Relaxed structures: Al

In pure Al, a fraction x of the Al atoms was replaced by In. Every composition used one cell of 4 atoms, and the atoms and the lattice relaxed.

Al (Fm-3m), relaxed in revPBE (SIESTA):
{"group": "Fm-3m", "cell": {"a": 4.031}, "sites": [["Al", "4a", 0, 0, 0]]}

Al3In (Pm-3m), relaxed in r2SCAN (our DFT code):
{"group": "Pm-3m", "cell": {"a": 4.197}, "sites": [["Al", "3c", 0, 0.5, 0.5], ["In", "1a", 0, 0, 0]]}

Al3In (Pm-3m), relaxed in LDA (Quantum ESPRESSO):
{"group": "Pm-3m", "cell": {"a": 4.174}, "sites": [["Al", "3c", 0, 0.5, 0.5], ["In", "1a", 0, 0, 0]]}

Al3In (Pm-3m), relaxed in TPSS (VASP):
{"group": "Pm-3m", "cell": {"a": 4.209}, "sites": [["Al", "3c", 0, 0.5, 0.5], ["In", "1a", 0, 0, 0]]}

Al3In (Pm-3m), relaxed in revPBE (SIESTA):
{"group": "Pm-3m", "cell": {"a": 4.264}, "sites": [["Al", "3c", 0, 0.5, 0.5], ["In", "1a", 0, 0, 0]]}

AlIn (P4/mmm), relaxed in r2SCAN (our DFT code):
{"group": "P4/mmm", "cell": {"a": 3.201, "c": 4.153}, "sites": [["Al", "1d", 0.5, 0.5, 0.5], ["In", "1a", 0, 0, 0]]}

AlIn (P4/mmm), relaxed in LDA (Quantum ESPRESSO):
{"group": "P4/mmm", "cell": {"a": 3.166, "c": 4.101}, "sites": [["Al", "1d", 0.5, 0.5, 0.5], ["In", "1a", 0, 0, 0]]}

AlIn (P4/mmm), relaxed in TPSS (VASP):
{"group": "P4/mmm", "cell": {"a": 3.201, "c": 4.155}, "sites": [["Al", "1d", 0.5, 0.5, 0.5], ["In", "1a", 0, 0, 0]]}

AlIn (P4/mmm), relaxed in revPBE (SIESTA):
{"group": "P4/mmm", "cell": {"a": 3.276, "c": 4.239}, "sites": [["Al", "1d", 0.5, 0.5, 0.5], ["In", "1a", 0, 0, 0]]}

AlIn3 (Pm-3m), unstable to distortion according to a learned potential, relaxed in r2SCAN (our DFT code):
{"group": "Pm-3m", "cell": {"a": 4.578}, "sites": [["Al", "1b", 0.5, 0.5, 0.5], ["In", "3d", 0, 0, 0.5]]}

AlIn3 (Pm-3m), unstable to distortion according to a learned potential, relaxed in LDA (Quantum ESPRESSO):
{"group": "Pm-3m", "cell": {"a": 4.497}, "sites": [["Al", "1b", 0.5, 0.5, 0.5], ["In", "3d", 0, 0, 0.5]]}

AlIn3 (Pm-3m), unstable to distortion according to a learned potential, relaxed in TPSS (VASP):
{"group": "Pm-3m", "cell": {"a": 4.567}, "sites": [["Al", "1b", 0.5, 0.5, 0.5], ["In", "3d", 0, 0, 0.5]]}

AlIn3 (Pm-3m), unstable to distortion according to a learned potential, relaxed in revPBE (SIESTA):
{"group": "Pm-3m", "cell": {"a": 4.698}, "sites": [["Al", "1b", 0.5, 0.5, 0.5], ["In", "3d", 0, 0, 0.5]]}

In (Fm-3m), relaxed in TPSS (VASP):
{"group": "Fm-3m", "cell": {"a": 4.709}, "sites": [["In", "4a", 0, 0, 0]]}

In (Fm-3m), relaxed in revPBE (SIESTA):
{"group": "Fm-3m", "cell": {"a": 4.871}, "sites": [["In", "4a", 0, 0, 0]]}
